Relaxed structures: CsW2N6

In CsW2N6 at 7.5 GPa, every W atom was replaced by Nb or Mo. Each began in the structure of CsW2N6, and the atoms and the lattice relaxed at 7.5 GPa within its symmetry.

CsNb2N6 (Fd-3m), at 7.5 GPa, relaxed in PBE (GPAW):
{"group": "Fd-3m", "origin": 2, "cell": {"a": 10.317}, "sites": [["Cs", "8a", 0.125, 0.125, 0.125], ["N", "48f", 0.0818, 0.375, 0.875], ["Nb", "16d", 0, 0, 0.5]]}

CsMo2N6 (Fd-3m), at 7.5 GPa, relaxed in PBE (GPAW):
{"group": "Fd-3m", "origin": 2, "cell": {"a": 10.414}, "sites": [["Cs", "8b", 0.125, 0.125, 0.625], ["Mo", "16c", 0, 0, 0], ["N", "48f", 0.0605, 0.375, 0.375]]}
